Relaxed structures: Y5AuCu4

Films of Y5AuCu4 were cut with (110) or (101) faces. Each has the bulk's composition, and bare surfaces. Indices refer to the conventional cell of the ordered crystal (P4/mmm). On the cubic axes of the simpler crystal in which Cu and Au aren't told apart, (110) is of the type {110} and (101) is of the type {510}. The in-plane lattice was held at the bulk's, and all atoms relaxed.

Y5AuCu4 (P4/mmm), relaxed in PBEsol:
{"group": "P4/mmm", "cell": {"a": 3.453, "c": 17.282}, "sites": [["Au", "1d", 0.5, 0.5, 0.5], ["Cu", "2h", 0.5, 0.5, 0.0983], ["Cu", "2h", 0.5, 0.5, 0.2947], ["Y", "1a", 0, 0, 0], ["Y", "2g", 0, 0, 0.1974], ["Y", "2g", 0, 0, 0.3943]]}

The (110) surface of Y5AuCu4 (P4/mmm), 9.8 Å film, relaxed in r2SCAN:
40
Lattice="17.4684 0 0 0 4.9368 0 0 0 20.3252" pbc="T T F"
Y 6.958 2.468 6.345
Y 10.511 2.468 6.345
Y 0 2.468 6.452
Y 3.473 2.468 6.462
Y 13.995 2.468 6.462
Au 8.734 0 6.58
Cu 1.749 0 6.8
Cu 5.174 0 6.775
Cu 12.295 0 6.775
Cu 15.719 0 6.8
Cu 1.721 2.468 8.7
Cu 5.227 2.468 8.665
Cu 12.241 2.468 8.665
Cu 15.748 2.468 8.7
Au 8.734 2.468 8.759
Y 0 0 8.996
Y 3.48 0 9.007
Y 6.928 0 8.957
Y 10.541 0 8.957
Y 13.988 0 9.007
Y 0 2.468 11.329
Y 3.48 2.468 11.318
Y 13.988 2.468 11.318
Y 6.928 2.468 11.368
Y 10.541 2.468 11.368
Cu 1.721 0 11.625
Au 8.734 0 11.566
Cu 15.748 0 11.625
Cu 5.227 0 11.66
Cu 12.241 0 11.66
Cu 1.749 2.468 13.525
Cu 15.719 2.468 13.525
Cu 5.174 2.468 13.55
Cu 12.295 2.468 13.55
Au 8.734 2.468 13.745
Y 0 0 13.874
Y 3.473 0 13.863
Y 13.995 0 13.863
Y 6.958 0 13.98
Y 10.511 0 13.98

The (110) surface of Y5AuCu4 (P4/mmm), 9.8 Å film, relaxed in PBEsol:
40
Lattice="17.2822 0 0 0 4.8833 0 0 0 20.3252" pbc="T T F"
Y 6.881 2.442 6.372
Y 10.401 2.442 6.372
Y 0 2.442 6.484
Y 3.431 2.442 6.491
Y 13.851 2.442 6.491
Au 8.641 0 6.628
Cu 1.729 0 6.839
Cu 5.118 0 6.816
Cu 12.164 0 6.816
Cu 15.554 0 6.839
Cu 1.704 2.442 8.718
Cu 5.171 2.442 8.675
Cu 12.112 2.442 8.675
Cu 15.578 2.442 8.718
Au 8.641 2.442 8.752
Y 0 0 9.016
Y 3.442 0 9.027
Y 6.852 0 8.978
Y 10.43 0 8.978
Y 13.841 0 9.027
Y 0 2.442 11.309
Y 3.442 2.442 11.299
Y 6.852 2.442 11.347
Y 10.43 2.442 11.347
Y 13.841 2.442 11.299
Cu 1.704 0 11.607
Au 8.641 0 11.573
Cu 15.578 0 11.607
Cu 5.171 0 11.65
Cu 12.112 0 11.65
Cu 1.729 2.442 13.487
Cu 5.118 2.442 13.509
Cu 12.164 2.442 13.509
Cu 15.554 2.442 13.487
Au 8.641 2.442 13.697
Y 0 0 13.841
Y 3.431 0 13.834
Y 13.851 0 13.834
Y 6.881 0 13.953
Y 10.401 0 13.953

The (101) surface of Y5AuCu4 (P4/mmm), 10.2 Å film, relaxed in r2SCAN:
30
Lattice="17.8138 0 0 0 3.4908 0 0 0 22.4926" pbc="T T F"
Y 10.226 0 6.594
Cu 1.727 1.745 6.797
Cu 4.26 1.745 7.224
Y 13.703 0 7.291
Y 17.225 0 7.814
Au 8.446 1.745 8.074
Cu 11.639 1.745 8.387
Y 2.677 0 8.761
Y 6.165 0 8.881
Cu 15.254 1.745 9.066
Cu 0.538 1.745 9.9
Y 9.711 0 10.057
Y 13.092 0 10.5
Cu 4.143 1.745 10.503
Y 16.446 0 11.246
Au 7.539 1.745 11.246
Y 1.986 0 11.993
Cu 10.935 1.745 11.99
Y 5.367 0 12.435
Cu 14.54 1.745 12.593
Cu 17.637 1.745 13.426
Y 8.913 0 13.611
Y 12.401 0 13.732
Cu 3.439 1.745 14.105
Au 6.632 1.745 14.419
Y 15.667 0 14.679
Y 1.375 0 15.201
Cu 10.818 1.745 15.269
Cu 13.351 1.745 15.695
Y 4.852 0 15.899

The (101) surface of Y5AuCu4 (P4/mmm), 10.2 Å film, relaxed in PBEsol:
30
Lattice="17.6238 0 0 0 3.453 0 0 0 22.4926" pbc="T T F"
Y 10.13 0 6.62
Cu 1.681 1.727 6.855
Y 13.564 0 7.331
Cu 4.233 1.727 7.295
Y 17.035 0 7.84
Au 8.357 1.727 8.093
Cu 11.52 1.727 8.42
Y 2.64 0 8.789
Y 6.098 0 8.915
Cu 15.081 1.727 9.108
Cu 0.528 1.727 9.91
Y 9.608 0 10.06
Y 12.95 0 10.502
Cu 4.11 1.727 10.506
Y 16.27 0 11.246
Au 7.459 1.727 11.246
Y 1.967 0 11.991
Cu 10.807 1.727 11.987
Y 5.309 0 12.433
Cu 14.389 1.727 12.582
Cu 17.46 1.727 13.384
Y 8.82 0 13.578
Y 12.277 0 13.704
Cu 3.397 1.727 14.072
Au 6.56 1.727 14.4
Y 15.505 0 14.653
Y 1.354 0 15.161
Cu 10.684 1.727 15.198
Cu 13.237 1.727 15.637
Y 4.787 0 15.872
